Crystal record: NaNS3 (R-3c)

NaNS3 was derived from NaNO3 (R-3c) by replacing O by S.

How was it computed?
Structure relaxed by PBEsol in the program VASP.

Computing times, on virtual CPUs of a shared server
Method | k-points | One run
PBEsol (VASP) | 6×6×6 | 2.5 min on 1 CPU
r2SCAN (VASP) | 6×6×6 | 6 min on 1 CPU
HSE06 (VASP) | 3×3×3 | 5.4 min on 2 CPUs
One run is the wall time to compute the 10-atom cell from scratch, at fixed geometry with those k-points, plus any analysis of its bands, orbitals and charges, which differs between methods.

The cell's proportions changed by 54% as it relaxed. A machine-learned potential finds that this structure, once disturbed, distorts and gains at least 25 meV per atom. Relaxed with PBEsol (GPAW) in place of PBEsol (VASP), this cell has proportions that differ by 3%, so its geometry is uncertain. The density of states is a broadened average over interpolated bands, and can be 20% or more from the value at the Fermi level itself. The formation energy's elemental references include the S8 molecule.

Where are the atoms?
{"space_group": "R-3c (No. 167, hexagonal axes)", "abc_angstrom": [6.725, 6.725, 14.023], "angles": [90, 90, 120], "sites": [["N", "6a", 0, 0, 0.25], ["S", "18e", 0, 0.2494, 0.25], ["Na", "6b", 0, 0, 0]]}

What is known of its stability?
At 0 K, PBEsol finds it unstable, with imaginary vibration at the zone centre (down to 52i cm⁻¹). In PBEsol it is unstable against its elements.

What does the calculation predict?
Property | PBEsol
Formation energy (eV/atom) | 0.025
Volume per atom (Å³) | 18.31
Bulk modulus (GPa) | 21
Density of states at E_F (states/eV per atom) | 0.10
Shear modulus (GPa) | 9
Debye temperature from elasticity (K) | 243
Highest phonon at Γ (cm⁻¹) | 814

It has no band gap in PBEsol, and the states at the Fermi level are mainly S p. Local-orbital revPBE in the program SIESTA has no result, as its cell changes shape by over a third as it relaxes. The machine-learned potential MACE-MPA-0 has no result, as it relaxes the crystal to another structure.